Relaxed structures: InNiSn

In InNiSn, one Ni atom in 8 was replaced by Co or Cu. All runs used one cell of 24 atoms, in which the atoms and the lattice relaxed.

InNiSn (F-43m), relaxed in r2SCAN+rVV10:
{"group": "F-43m", "cell": {"a": 6.14}, "sites": [["In", "4d", 0.25, 0.25, 0.75], ["Ni", "4a", 0, 0, 0], ["Sn", "4c", 0.25, 0.25, 0.25]]}

Co substituting for Ni in InNiSn (F-43m), 1 in 8, relaxed in r2SCAN:
{"group": "F-43m", "cell": {"a": 12.325}, "sites": [["Co", "4a", 0, 0, 0], ["In", "16e", 0.1248, 0.1248, 0.1248], ["In", "16e", 0.1255, 0.1255, 0.6255], ["Ni", "4b", 0, 0, 0.5], ["Ni", "24g", 0.0001, 0.25, 0.75], ["Sn", "16e", 0.1237, 0.1237, 0.8763], ["Sn", "16e", 0.125, 0.125, 0.375]]}

Co substituting for Ni in InNiSn (F-43m), 1 in 8, relaxed in PBEsol:
{"group": "F-43m", "cell": {"a": 12.265}, "sites": [["Co", "4a", 0, 0, 0], ["In", "16e", 0.1247, 0.1247, 0.1247], ["In", "16e", 0.1255, 0.1255, 0.6255], ["Ni", "4b", 0, 0, 0.5], ["Ni", "24g", 0.0001, 0.25, 0.75], ["Sn", "16e", 0.1238, 0.1238, 0.8762], ["Sn", "16e", 0.125, 0.125, 0.375]]}

Co substituting for Ni in InNiSn (F-43m), 1 in 8, relaxed in r2SCAN+rVV10:
{"group": "F-43m", "cell": {"a": 12.27}, "sites": [["Co", "4a", 0, 0, 0], ["In", "16e", 0.1248, 0.1248, 0.1248], ["In", "16e", 0.1255, 0.1255, 0.6255], ["Ni", "4b", 0, 0, 0.5], ["Ni", "24g", 0.0001, 0.25, 0.75], ["Sn", "16e", 0.1238, 0.1238, 0.8762], ["Sn", "16e", 0.125, 0.125, 0.375]]}

Cu substituting for Ni in InNiSn (F-43m), 1 in 8, relaxed in r2SCAN:
{"group": "F-43m", "cell": {"a": 12.378}, "sites": [["Cu", "4a", 0, 0, 0], ["In", "16e", 0.1244, 0.1244, 0.6244], ["In", "16e", 0.1269, 0.1269, 0.1269], ["Ni", "4b", 0, 0, 0.5], ["Ni", "24g", 0.0001, 0.25, 0.75], ["Sn", "16e", 0.1246, 0.1246, 0.3754], ["Sn", "16e", 0.1271, 0.1271, 0.8729]]}

Cu substituting for Ni in InNiSn (F-43m), 1 in 8, relaxed in PBEsol:
{"group": "F-43m", "cell": {"a": 12.323}, "sites": [["Cu", "4a", 0, 0, 0], ["In", "16e", 0.1243, 0.1243, 0.6243], ["In", "16e", 0.1268, 0.1268, 0.1268], ["Ni", "4b", 0, 0, 0.5], ["Ni", "24g", 0.0001, 0.25, 0.75], ["Sn", "16e", 0.1246, 0.1246, 0.3754], ["Sn", "16e", 0.1272, 0.1272, 0.8728]]}

Cu substituting for Ni in InNiSn (F-43m), 1 in 8, relaxed in r2SCAN+rVV10:
{"group": "F-43m", "cell": {"a": 12.319}, "sites": [["Cu", "4a", 0, 0, 0], ["In", "16e", 0.1244, 0.1244, 0.6244], ["In", "16e", 0.1268, 0.1268, 0.1268], ["Ni", "4b", 0, 0, 0.5], ["Ni", "24g", 0.0001, 0.25, 0.75], ["Sn", "16e", 0.1246, 0.1246, 0.3754], ["Sn", "16e", 0.1271, 0.1271, 0.8729]]}
